Computed properties of C44H34N2S6 (P-1)

C44H34N2S6 was derived from C44H34N2O6 (P-1) by replacing O by S.

How was it computed?
Our DFT code relaxed the cell in rVV10, with our DFT code's soft PAW datasets, plane waves to 420 eV, Gaussian smearing of 0.02 eV. That geometry also served for the hybrid HSE06+D3(BJ) (our DFT code).

Computing times, on virtual CPUs of a shared AMD EPYC server
Method | k-points | One run
rVV10 (our DFT code) | 4×2×2 | 62 s on 2 CPUs
rMGGAC (VASP) | 4×2×2 | not given
r2SCAN+D3(BJ) (GPAW) | 4×2×2 | not given
HSE06+D3(BJ) (our DFT code) | 3×1×1 | 50 s on 2 CPUs
r2SCANh (our DFT code) | 3×1×1 | 58 s on 2 CPUs
One run is the wall time to compute the 86-atom cell from scratch, at fixed geometry with those k-points, plus any analysis of its bands, orbitals and charges, which differs between methods.

An atom moved by 1.1 Å as the cell relaxed, so its bonds may not be those that it was built with. The cell's proportions changed by 28% as it relaxed. The formation energy's elemental references include diamond-cubic C and the S8 molecule. A review of the runs doubts the band gap from LDA (CP2K), as the k-points may have missed a band edge, or a crossing of bands.

Where are the atoms?
The crystal is triclinic (P-1). Its primitive cell in extended XYZ format, in Å:
86
Lattice="4.2428 -0.1423 0.1366 -0.24 13.4589 1.0036 0.9982 4.1627 15.4453" pbc="T T T"
H 0.626 13.432 4.822
H 4.375 4.048 11.763
H 2.057 13.142 3.812
H 2.944 4.338 12.773
H 1.1 0.916 2.338
H 3.901 16.563 14.248
H 3.204 1.931 3.325
H 1.797 15.549 13.26
H 2.699 14.503 5.825
H 2.303 2.977 10.76
H 0.961 3.102 3.673
H 4.04 14.377 12.913
H 0.823 2.261 5.235
H 4.178 15.218 11.35
H 2.975 3.35 5.975
H 2.026 14.129 10.611
H 3.011 4.264 4.429
H 1.99 13.215 12.157
H 4.026 4.375 9.565
H 0.975 13.104 7.02
H 2.554 6.016 10.529
H 2.447 11.463 6.057
H 0.418 8.192 3.89
H 4.583 9.287 12.696
H 2.716 7.971 2.509
H 2.285 9.508 14.076
H 4.693 11.791 15.692
H 0.308 5.688 0.894
H 1.941 13.642 14.563
H 3.06 3.837 2.022
H 2.445 15.747 15.828
H 2.557 1.732 0.758
H 0.528 11.896 2.676
H 4.473 5.583 13.91
C 1.386 13.924 4.197
C 3.615 3.555 12.388
C 2.417 1.52 3.975
C 2.585 15.959 12.61
C 1.538 2.662 4.501
C 3.463 14.817 12.084
C 2.368 3.767 5.164
C 2.633 13.713 11.422
C 1.074 4.637 7.091
C 3.928 12.842 9.495
C 4.454 5.516 7.801
C 0.547 11.963 8.785
C 3.862 5.318 9.051
C 1.139 12.162 7.535
C 3.054 6.288 9.61
C 1.947 11.191 6.976
C 2.803 7.538 9.005
C 2.198 9.941 7.581
C 2.999 8.922 6.916
C 2.002 8.557 9.669
C 3.326 7.741 7.673
C 1.675 9.738 8.913
C 4.14 6.704 7.091
C 0.861 10.775 9.495
C 0.38 6.986 5.627
C 4.621 10.493 10.958
C 1.141 5.911 4.983
C 3.86 11.568 11.602
C 3.47 8.995 5.553
C 1.531 8.484 11.032
C 4.29 7.986 5.044
C 0.711 9.493 11.542
C 3.712 9.87 2.81
C 1.289 7.609 13.776
C 3.386 8.717 2.081
C 1.615 8.762 14.504
C 3.928 8.533 0.809
C 1.073 8.946 15.777
C 1.51 13.814 15.55
C 3.491 3.665 1.036
C 1.798 14.984 16.26
C 3.203 2.496 0.325
C 0.289 11.001 2.105
C 4.713 6.479 14.481
N 1.516 4.825 5.772
N 3.486 12.654 10.814
S 1.506 5.942 3.341
S 3.495 11.537 13.244
S 1.515 3.266 7.95
S 3.486 14.213 8.635
S 2.971 10.269 4.388
S 2.03 7.21 12.197

What does the calculation predict?
Property | Method and value
Band gap (eV) | rVV10 gives 0.11, HSE06+D3(BJ) gives 0.36
Formation energy (eV/atom) | rVV10 gives −0.077
Volume per atom (Å³) | rVV10 gives 10.02
Bulk modulus (GPa) | rVV10 gives 11

The rVV10 gap is so narrow that the bands may be crossed or inverted. Local-orbital LDA in the program CP2K disagrees on the volume per atom, giving 9.22 Å³. The machine-learned potential SevenNet-0+D3(BJ) has no result, as it relaxes the crystal to another structure.

What is known of its stability?
At 0 K, rVV10 finds no imaginary vibration at the zone centre.